Relaxed structures: Sr2Tl2NP

Hydrostatic pressure was applied to Sr2Tl2NP. The atoms and the lattice relaxed at each pressure.

Sr2Tl2NP (Pmmm), unstable to distortion according to a learned potential, relaxed in PBEsol (VASP):
{"group": "Pmmm", "cell": {"a": 4.502, "b": 4.951, "c": 7.322}, "sites": [["N", "1e", 0, 0.5, 0], ["P", "1d", 0.5, 0, 0.5], ["Sr", "2q", 0, 0, 0.2275], ["Tl", "1f", 0.5, 0.5, 0], ["Tl", "1h", 0.5, 0.5, 0.5]]}

Sr2Tl2NP (Pmmm), unstable to distortion according to a learned potential, relaxed in PBE (SIESTA):
{"group": "Pmmm", "cell": {"a": 4.608, "b": 5.088, "c": 7.521}, "sites": [["N", "1e", 0, 0.5, 0], ["P", "1d", 0.5, 0, 0.5], ["Sr", "2q", 0, 0, 0.2302], ["Tl", "1f", 0.5, 0.5, 0], ["Tl", "1h", 0.5, 0.5, 0.5]]}

Sr2Tl2NP (Pmmm), at 0.5 GPa, relaxed in r2SCAN (VASP):
{"group": "Pmmm", "cell": {"a": 4.531, "b": 4.968, "c": 7.385}, "sites": [["N", "1e", 0, 0.5, 0], ["P", "1d", 0.5, 0, 0.5], ["Sr", "2q", 0, 0, 0.2265], ["Tl", "1f", 0.5, 0.5, 0], ["Tl", "1h", 0.5, 0.5, 0.5]]}

Sr2Tl2NP (Pmmm), at 0.5 GPa, relaxed in PBEsol (VASP):
{"group": "Pmmm", "cell": {"a": 4.492, "b": 4.933, "c": 7.268}, "sites": [["N", "1e", 0, 0.5, 0], ["P", "1d", 0.5, 0, 0.5], ["Sr", "2q", 0, 0, 0.227], ["Tl", "1f", 0.5, 0.5, 0], ["Tl", "1h", 0.5, 0.5, 0.5]]}

Sr2Tl2NP (Pmmm), at 0.5 GPa, relaxed in PBE (SIESTA):
{"group": "Pmmm", "cell": {"a": 4.595, "b": 5.069, "c": 7.46}, "sites": [["N", "1e", 0, 0.5, 0], ["P", "1d", 0.5, 0, 0.5], ["Sr", "2q", 0, 0, 0.2297], ["Tl", "1f", 0.5, 0.5, 0], ["Tl", "1h", 0.5, 0.5, 0.5]]}

Sr2Tl2NP (Pmmm), at 1 GPa, relaxed in r2SCAN (VASP):
{"group": "Pmmm", "cell": {"a": 4.521, "b": 4.95, "c": 7.335}, "sites": [["N", "1e", 0, 0.5, 0], ["P", "1d", 0.5, 0, 0.5], ["Sr", "2q", 0, 0, 0.2261], ["Tl", "1f", 0.5, 0.5, 0], ["Tl", "1h", 0.5, 0.5, 0.5]]}

Sr2Tl2NP (Pmmm), at 1 GPa, relaxed in PBEsol (VASP):
{"group": "Pmmm", "cell": {"a": 4.482, "b": 4.916, "c": 7.218}, "sites": [["N", "1e", 0, 0.5, 0], ["P", "1d", 0.5, 0, 0.5], ["Sr", "2q", 0, 0, 0.2265], ["Tl", "1f", 0.5, 0.5, 0], ["Tl", "1h", 0.5, 0.5, 0.5]]}

Sr2Tl2NP (Pmmm), at 1 GPa, relaxed in PBE (SIESTA):
{"group": "Pmmm", "cell": {"a": 4.581, "b": 5.051, "c": 7.404}, "sites": [["N", "1e", 0, 0.5, 0], ["P", "1d", 0.5, 0, 0.5], ["Sr", "2q", 0, 0, 0.2292], ["Tl", "1f", 0.5, 0.5, 0], ["Tl", "1h", 0.5, 0.5, 0.5]]}

Sr2Tl2NP (Pmmm), at 2 GPa, relaxed in r2SCAN (VASP):
{"group": "Pmmm", "cell": {"a": 4.501, "b": 4.919, "c": 7.24}, "sites": [["N", "1e", 0, 0.5, 0], ["P", "1d", 0.5, 0, 0.5], ["Sr", "2q", 0, 0, 0.2253], ["Tl", "1f", 0.5, 0.5, 0], ["Tl", "1h", 0.5, 0.5, 0.5]]}

Sr2Tl2NP (Pmmm), at 2 GPa, relaxed in PBEsol (VASP):
{"group": "Pmmm", "cell": {"a": 4.463, "b": 4.883, "c": 7.126}, "sites": [["N", "1e", 0, 0.5, 0], ["P", "1d", 0.5, 0, 0.5], ["Sr", "2q", 0, 0, 0.2256], ["Tl", "1f", 0.5, 0.5, 0], ["Tl", "1h", 0.5, 0.5, 0.5]]}

Sr2Tl2NP (Pmmm), at 2 GPa, relaxed in PBE (SIESTA):
{"group": "Pmmm", "cell": {"a": 4.559, "b": 5.016, "c": 7.3}, "sites": [["N", "1e", 0, 0.5, 0], ["P", "1d", 0.5, 0, 0.5], ["Sr", "2q", 0, 0, 0.2283], ["Tl", "1f", 0.5, 0.5, 0], ["Tl", "1h", 0.5, 0.5, 0.5]]}
